Relaxed structures: Zr4InBi

Biaxial strain was applied to Zr4InBi in the (100) plane. Positive strain is tensile. Indices refer to the conventional cell of the ordered crystal (Cmmm). On the tetragonal axes of the simpler crystal in which In and Bi aren't told apart, (100) is of the type {110}. The atoms and the rest of the lattice relaxed, so that the only stress is the imposed one.

Zr4InBi (Cmmm), +1% biaxial strain in the (100) plane, relaxed in r2SCAN (VASP):
{"group": "Cmmm", "cell": {"a": 5.267, "b": 9.95, "c": 5.345}, "sites": [["Bi", "2c", 0, 0.5, 0.5], ["In", "2a", 0, 0, 0], ["Zr", "4i", 0, 0.3351, 0], ["Zr", "4j", 0, 0.1627, 0.5]]}

Zr4InBi (Cmmm), +1% biaxial strain in the (100) plane, relaxed in PBEsol (VASP):
{"group": "Cmmm", "cell": {"a": 5.226, "b": 9.788, "c": 5.302}, "sites": [["Bi", "2c", 0, 0.5, 0.5], ["In", "2a", 0, 0, 0], ["Zr", "4i", 0, 0.3348, 0], ["Zr", "4j", 0, 0.1629, 0.5]]}

Zr4InBi (Cmmm), +2% biaxial strain in the (100) plane, relaxed in r2SCAN (VASP):
{"group": "Cmmm", "cell": {"a": 5.226, "b": 10.049, "c": 5.398}, "sites": [["Bi", "2c", 0, 0.5, 0.5], ["In", "2a", 0, 0, 0], ["Zr", "4i", 0, 0.3351, 0], ["Zr", "4j", 0, 0.1629, 0.5]]}

Zr4InBi (Cmmm), +2% biaxial strain in the (100) plane, relaxed in PBEsol (VASP):
{"group": "Cmmm", "cell": {"a": 5.186, "b": 9.885, "c": 5.355}, "sites": [["Bi", "2c", 0, 0.5, 0.5], ["In", "2a", 0, 0, 0], ["Zr", "4i", 0, 0.3347, 0], ["Zr", "4j", 0, 0.1632, 0.5]]}

Zr4InBi (Cmmm), +3% biaxial strain in the (100) plane, relaxed in r2SCAN (VASP):
{"group": "Cmmm", "cell": {"a": 5.186, "b": 10.147, "c": 5.451}, "sites": [["Bi", "2c", 0, 0.5, 0.5], ["In", "2a", 0, 0, 0], ["Zr", "4i", 0, 0.3351, 0], ["Zr", "4j", 0, 0.1632, 0.5]]}

Zr4InBi (Cmmm), +3% biaxial strain in the (100) plane, relaxed in PBEsol (VASP):
{"group": "Cmmm", "cell": {"a": 5.146, "b": 9.982, "c": 5.407}, "sites": [["Bi", "2c", 0, 0.5, 0.5], ["In", "2a", 0, 0, 0], ["Zr", "4i", 0, 0.3347, 0], ["Zr", "4j", 0, 0.1635, 0.5]]}

Zr4InBi (Cmmm), +3% biaxial strain in the (100) plane, other dimensions held, relaxed in r2SCAN (VASP):
{"group": "Cmmm", "cell": {"a": 5.306, "b": 10.147, "c": 5.451}, "sites": [["Bi", "2c", 0, 0.5, 0.5], ["In", "2a", 0, 0, 0], ["Zr", "4i", 0, 0.335, 0], ["Zr", "4j", 0, 0.1628, 0.5]]}

Zr4InBi (Cmmm), +3% biaxial strain in the (100) plane, other dimensions held, relaxed in PBEsol (VASP):
{"group": "Cmmm", "cell": {"a": 5.265, "b": 9.982, "c": 5.407}, "sites": [["Bi", "2c", 0, 0.5, 0.5], ["In", "2a", 0, 0, 0], ["Zr", "4i", 0, 0.3346, 0], ["Zr", "4j", 0, 0.1631, 0.5]]}
